Relaxed structures: InGaTe2

In InGaTe2, every In atom was replaced by Ag, Hg or Tl. Each began in the structure of InGaTe2, and the atoms and the lattice relaxed within its symmetry.

InGaTe2 (R-3m), relaxed in PBEsol (VASP):
{"group": "R-3m", "cell": {"a": 4.218, "c": 20.879}, "sites": [["Ga", "3a", 0, 0, 0], ["In", "3b", 0, 0, 0.5], ["Te", "6c", 0, 0, 0.2541]]}

AgGaTe2 (R-3m), relaxed in PBEsol (VASP):
{"group": "R-3m", "cell": {"a": 4.072, "c": 19.903}, "sites": [["Ag", "3b", 0, 0, 0.5], ["Ga", "3a", 0, 0, 0], ["Te", "6c", 0, 0, 0.2508]]}

HgGaTe2 (R-3m), held on the lattice of InGaTe2, relaxed in PBEsol (VASP):
{"group": "R-3m", "cell": {"a": 4.218, "c": 20.879}, "sites": [["Ga", "3a", 0, 0, 0], ["Hg", "3b", 0, 0, 0.5], ["Te", "6c", 0, 0, 0.2567]]}
